Relaxed structures: BiS2

The crystal structure of BiS2 was changed from C2/m to pyrite, octahedral (1T) or trigonal prismatic (2H). The composition was held, and the atoms and the lattice relaxed within each structure's symmetry.

BiS2 (C2/m), relaxed in r2SCAN+D4 (VASP):
{"group": "C2/m", "cell": {"a": 15.826, "b": 4.022, "c": 11.444, "beta": 127.45}, "sites": [["Bi", "4i", 0.1057, 0.5, 0.886], ["Bi", "4i", 0.2025, 0.5, 0.6039], ["S", "4i", 0.0358, 0, 0.4487], ["S", "4i", 0.0769, 0, 0.0352], ["S", "4i", 0.1566, 0.5, 0.3415], ["S", "4i", 0.2127, 0, 0.8489]]}

BiS2 (Pa-3), unstable to distortion according to a learned potential, relaxed in r2SCAN+D3(BJ) (VASP):
{"group": "Pa-3", "cell": {"a": 6.701}, "sites": [["Bi", "4a", 0, 0, 0], ["S", "8c", 0.1202, 0.6202, 0.8798]]}

BiS2 (Pa-3), unstable to distortion according to a learned potential, relaxed in PBE+D3(BJ) (Quantum ESPRESSO):
{"group": "Pa-3", "cell": {"a": 6.689}, "sites": [["Bi", "4a", 0, 0, 0], ["S", "8c", 0.1169, 0.6169, 0.8831]]}

BiS2 (Pa-3), unstable to distortion according to a learned potential, relaxed in r2SCAN+D4 (VASP):
{"group": "Pa-3", "cell": {"a": 6.707}, "sites": [["Bi", "4a", 0, 0, 0], ["S", "8c", 0.1202, 0.6202, 0.8798]]}

BiS2 (P-3m1), unstable to distortion according to a learned potential, relaxed in r2SCAN+D3(BJ) (VASP):
{"group": "P-3m1", "cell": {"a": 4.004, "c": 5.098}, "sites": [["Bi", "1a", 0, 0, 0], ["S", "2d", "1/3", "2/3", 0.3013]]}

BiS2 (P-3m1), unstable to distortion according to a learned potential, relaxed in PBE+D3(BJ) (Quantum ESPRESSO) (doubtful: it relaxed to a cell whose proportions differ from the given one's by over 8%):
{"group": "P-3m1", "cell": {"a": 4.075, "c": 4.764}, "sites": [["Bi", "1a", 0, 0, 0], ["S", "2d", "1/3", "2/3", 0.3164]]}

BiS2 (P-3m1), unstable to distortion according to a learned potential, relaxed in r2SCAN+D4 (VASP) (doubtful: it relaxed to a cell whose proportions differ from the given one's by over 8%):
{"group": "P-3m1", "cell": {"a": 3.881, "c": 5.636}, "sites": [["Bi", "1a", 0, 0, 0], ["S", "2d", "1/3", "2/3", 0.2838]]}

BiS2 (P63/mmc), unstable to distortion according to a learned potential, relaxed in r2SCAN+D3(BJ) (VASP):
{"group": "P6_3/mmc", "cell": {"a": 3.864, "c": 11.166}, "sites": [["Bi", "2c", "1/3", "2/3", 0.25], ["S", "4f", "1/3", "2/3", 0.5991]]}

BiS2 (P63/mmc), unstable to distortion according to a learned potential, relaxed in PBE+D3(BJ) (Quantum ESPRESSO):
{"group": "P6_3/mmc", "cell": {"a": 3.86, "c": 11.008}, "sites": [["Bi", "2c", "1/3", "2/3", 0.25], ["S", "4f", "1/3", "2/3", 0.5962]]}

BiS2 (P63/mmc), unstable to distortion according to a learned potential, relaxed in r2SCAN+D4 (VASP):
{"group": "P6_3/mmc", "cell": {"a": 3.873, "c": 11.175}, "sites": [["Bi", "2c", "1/3", "2/3", 0.25], ["S", "4f", "1/3", "2/3", 0.5995]]}
